Relaxed structures: Cs2BaCd2Se4

In Cs2BaCd2Se4, one Se atom in 12 (3-fold site) was replaced by S, Cl or Sb. All runs used one cell of 27 atoms, in which the atoms and the lattice relaxed.

S substituting for Se (3-fold site) in Cs2BaCd2Se4 (C2/m), 1 in 12, relaxed in HSE06:
27
Lattice="-3.0557 4.532 8.1939 -5.6667 2.2658 -8.1469 -8.7225 -6.7979 0.0468" pbc="T T T"
Cd -8.739 0 -7.903
Se -6.838 -0.003 -6.14
Cs -9.251 -2.283 -4.456
Cs -9.23 2.267 -4.435
Cs -5.176 2.269 -3.636
Se -7.542 0 -1.937
Se -7.556 4.535 -1.935
Se -11.849 -2.272 -1.274
Se -3.116 0.001 -1.307
Se -11.849 2.271 -1.272
Cd -5.628 -0.001 -0.19
Cd -14.357 -2.236 -0.149
Ba -8.723 -2.263 0.052
Ba -17.397 0 0.134
Ba -8.722 2.263 0.056
Cd -3.072 2.267 0.245
Cd -11.831 -0.001 0.29
S -14.279 0 1.262
Se -5.587 -2.283 1.362
Se -5.587 2.282 1.363
Se -9.925 -0.001 2.043
Se -9.893 -4.528 2.054
Cs -12.31 -2.251 3.75
Cs -8.236 -2.262 4.536
Cs -8.233 2.26 4.547
Se -10.614 -0.002 6.257
Cd -8.691 -0.03 7.996

S substituting for Se (3-fold site) in Cs2BaCd2Se4 (C2/m), 1 in 12, relaxed in PBEsol:
27
Lattice="-2.9758 4.4557 8.0128 -5.5706 2.2282 -7.9865 -8.5468 -6.6843 0.0268" pbc="T T T"
Ba -14.07 -4.457 -7.914
Cd -8.569 0 -7.757
Se -6.71 -0.007 -5.975
Cs -9.093 -2.248 -4.387
Cs -9.067 2.229 -4.366
Cs -5.056 2.232 -3.575
Se -7.399 -0.001 -1.965
Se -7.417 4.46 -1.959
Se -11.599 -2.231 -1.313
Se -3.035 0.001 -1.328
Se -11.6 2.23 -1.31
Cd -14.08 -2.199 -0.174
Cd -5.522 -0.001 -0.202
Ba -8.546 -2.224 0.031
Ba -8.545 2.224 0.033
Cd -2.999 2.229 0.23
Cd -11.582 -0.001 0.259
S -14.005 0 1.251
Se -5.488 -2.243 1.36
Se -5.487 2.242 1.36
Se -9.685 -4.449 2.038
Se -9.711 -0.001 2.027
Cs -12.072 -2.21 3.636
Cs -8.045 -2.223 4.428
Cs -8.04 2.219 4.435
Se -10.396 -0.005 6.055
Cd -8.51 -0.029 7.812

S substituting for Se (3-fold site) in Cs2BaCd2Se4 (C2/m), 1 in 12, relaxed in r2SCAN:
27
Lattice="-3.0281 4.5258 8.1544 -5.6605 2.2628 -8.1245 -8.6887 -6.7887 0.0299" pbc="T T T"
Cd -8.717 -0.001 -7.885
Se -6.83 -0.006 -6.11
Cs -9.248 -2.284 -4.445
Cs -9.222 2.264 -4.422
Cs -5.13 2.266 -3.655
Se -7.51 0 -1.965
Se -7.524 4.53 -1.961
Se -11.801 -2.267 -1.303
Se -3.098 0.001 -1.321
Se -11.802 2.266 -1.3
Cd -14.308 -2.233 -0.175
Cd -5.611 0 -0.204
Ba -8.689 -2.259 0.034
Ba -8.688 2.26 0.036
Ba -17.331 -0.001 0.101
Cd -3.056 2.264 0.24
Cd -11.781 0 0.271
S -14.229 0 1.253
Se -5.571 -2.278 1.359
Se -5.57 2.278 1.359
Se -9.857 -4.52 2.044
Se -9.885 -0.001 2.033
Cs -12.279 -2.244 3.72
Cs -8.171 -2.258 4.491
Cs -8.168 2.255 4.499
Se -10.556 -0.004 6.194
Cd -8.648 -0.03 7.949

Cl substituting for Se (3-fold site) in Cs2BaCd2Se4 (C2/m), 1 in 12, spin-polarized, relaxed in HSE06:
27
Lattice="-3.164 4.6343 8.2332 -5.6879 2.3462 -8.1352 -8.6761 -6.7568 0.0708" pbc="T T T"
Ba -14.33 -4.402 -7.996
Cd -8.725 0.092 -7.864
Cl -11.741 -3.744 -6.315
Se -6.802 0.031 -6.135
Cs -9.214 -2.206 -4.44
Cs -9.238 2.384 -4.427
Cs -5.237 2.355 -3.642
Se -7.59 0.103 -1.908
Se -7.562 4.712 -1.811
Se -11.659 -2.377 -1.489
Se -3.109 -0.046 -1.33
Se -12.006 2.352 -1.105
Cd -14.147 -2.13 -0.2
Cd -5.633 0.092 -0.209
Ba -8.722 -2.194 0.082
Ba -8.777 2.375 0.109
Cd -11.976 -0.112 0.214
Cd -3.076 2.274 0.171
Se -5.589 2.366 1.327
Se -5.558 -2.114 1.397
Se -10.092 0.055 2.008
Se -9.925 -4.464 2.069
Cs -12.319 -2.199 3.823
Cs -8.247 -2.181 4.571
Cs -8.349 2.401 4.591
Se -10.667 0.133 6.34
Cd -8.772 0.308 8.064

Cl substituting for Se (3-fold site) in Cs2BaCd2Se4 (C2/m), 1 in 12, spin-polarized, relaxed in PBEsol:
27
Lattice="-3.0773 4.5394 8.0585 -5.5707 2.2889 -7.9721 -8.5093 -6.6515 0.0607" pbc="T T T"
Ba -14.047 -4.356 -7.844
Cd -8.537 0.062 -7.72
Se -6.659 0.02 -5.965
Cs -9.032 -2.176 -4.364
Cs -9.06 2.322 -4.339
Cs -5.117 2.292 -3.557
Se -7.44 0.077 -1.918
Se -7.411 4.602 -1.834
Se -11.416 -2.345 -1.496
Se -3.03 -0.042 -1.341
Se -11.716 2.286 -1.158
Cd -13.875 -2.102 -0.193
Cd -5.52 0.077 -0.202
Ba -8.537 -2.172 0.082
Ba -8.585 2.31 0.101
Cd -11.735 -0.124 0.196
Cd -3.003 2.234 0.174
Se -5.485 2.319 1.343
Se -5.457 -2.107 1.403
Cl -14.54 0.77 1.851
Se -9.885 0.038 2.003
Se -9.712 -4.401 2.07
Cs -12.09 -2.175 3.734
Cs -8.067 -2.162 4.468
Cs -8.145 2.327 4.485
Se -10.449 0.1 6.148
Cd -8.574 0.264 7.873

Cl substituting for Se (3-fold site) in Cs2BaCd2Se4 (C2/m), 1 in 12, spin-polarized, relaxed in r2SCAN:
27
Lattice="-3.1372 4.6184 8.2064 -5.6556 2.3243 -8.107 -8.646 -6.7556 0.0663" pbc="T T T"
Ba -14.262 -4.425 -7.97
Cd -8.672 0.067 -7.84
Cl -11.655 -3.781 -6.294
Se -6.765 0.017 -6.095
Cs -9.171 -2.209 -4.421
Cs -9.212 2.365 -4.391
Cs -5.2 2.326 -3.629
Se -7.549 0.079 -1.919
Se -7.521 4.678 -1.825
Se -11.606 -2.393 -1.505
Se -3.087 -0.049 -1.336
Se -11.927 2.325 -1.12
Cd -14.086 -2.133 -0.2
Cd -5.605 0.079 -0.208
Ba -8.681 -2.204 0.084
Ba -8.73 2.346 0.109
Cd -11.945 -0.138 0.222
Cd -3.055 2.27 0.173
Se -5.565 2.352 1.335
Se -5.537 -2.127 1.406
Se -10.056 0.037 2.014
Se -9.885 -4.47 2.078
Cs -12.303 -2.193 3.82
Cs -8.192 -2.201 4.534
Cs -8.272 2.362 4.556
Se -10.609 0.109 6.3
Cd -8.722 0.292 8.027

Sb substituting for Se (3-fold site) in Cs2BaCd2Se4 (C2/m), 1 in 12, spin-polarized, relaxed in HSE06:
27
Lattice="-3.0496 4.5781 8.2227 -5.7215 2.2797 -8.1951 -8.7715 -6.8582 0.0172" pbc="T T T"
Cd -8.837 -0.02 -7.986
Se -6.913 0.008 -6.242
Cs -9.29 2.278 -4.505
Cs -9.244 -2.191 -4.409
Cs -5.263 2.286 -3.623
Se -7.604 -0.002 -1.945
Se -7.533 4.58 -1.918
Se -11.876 -2.329 -1.392
Se -11.869 2.337 -1.401
Se -3.166 -0.003 -1.345
Cd -5.68 -0.005 -0.201
Cd -14.383 -2.277 -0.13
Ba -0.124 0.006 -0.074
Cd -14.376 2.282 -0.142
Ba -8.767 -2.3 0.025
Ba -8.772 2.295 0.025
Cd -11.904 0.002 0.078
Cd -3.12 2.298 0.21
Se -5.612 -2.251 1.341
Se -5.613 2.245 1.341
Sb -14.432 0.005 1.613
Se -9.969 -4.587 1.977
Se -10.098 -0.002 1.956
Cs -12.276 -2.395 3.786
Cs -8.238 -2.292 4.535
Cs -8.251 2.305 4.532
Se -10.568 0.003 6.279

Sb substituting for Se (3-fold site) in Cs2BaCd2Se4 (C2/m), 1 in 12, spin-polarized, relaxed in PBEsol:
27
Lattice="-2.9803 4.4982 8.0561 -5.5892 2.2437 -8.0304 -8.571 -6.7439 0.0203" pbc="T T T"
Cd -8.62 -0.024 -7.825
Se -6.725 0.016 -6.069
Cs -9.082 2.243 -4.426
Cs -9.051 -2.131 -4.324
Cs -5.128 2.24 -3.536
Se -7.441 0 -1.946
Se -7.381 4.485 -1.938
Se -11.595 -2.295 -1.402
Se -11.586 2.299 -1.415
Se -3.078 -0.002 -1.347
Cd -5.556 -0.005 -0.182
Cd -14.076 -2.209 -0.118
Ba -0.089 0.008 -0.074
Cd -14.069 2.211 -0.142
Ba -8.562 -2.264 0.022
Ba -8.567 2.255 0.029
Cd -11.64 0 0.071
Cd -3.034 2.266 0.209
Se -5.497 -2.225 1.35
Se -5.498 2.218 1.354
Sb -14.087 0.007 1.634
Se -9.711 -4.513 1.988
Se -9.873 -0.005 1.964
Cs -12.025 -2.374 3.722
Cs -8.042 -2.259 4.44
Cs -8.052 2.267 4.445
Se -10.348 0.013 6.084

Sb substituting for Se (3-fold site) in Cs2BaCd2Se4 (C2/m), 1 in 12, spin-polarized, relaxed in r2SCAN:
27
Lattice="-3.0403 4.5703 8.1969 -5.6926 2.2774 -8.1661 -8.7332 -6.8482 0.0223" pbc="T T T"
Cd -8.789 -0.021 -7.954
Se -6.873 0.014 -6.2
Cs -9.261 2.277 -4.476
Cs -9.215 -2.176 -4.381
Cs -5.233 2.277 -3.606
Se -7.573 0 -1.948
Se -7.504 4.566 -1.929
Se -11.823 -2.329 -1.392
Se -11.814 2.334 -1.404
Se -3.151 -0.003 -1.349
Cd -5.658 -0.006 -0.195
Cd -14.328 -2.26 -0.122
Ba -0.11 0.008 -0.075
Cd -14.322 2.264 -0.142
Ba -8.727 -2.298 0.029
Ba -8.732 2.291 0.034
Cd -11.856 0.002 0.085
Cd -3.1 2.297 0.215
Se -5.59 -2.252 1.348
Se -5.592 2.244 1.351
Sb -14.365 0.006 1.624
Se -9.919 -4.582 1.995
Se -10.058 -0.004 1.974
Cs -12.244 -2.401 3.8
Cs -8.186 -2.29 4.503
Cs -8.201 2.305 4.504
Se -10.529 0.008 6.235
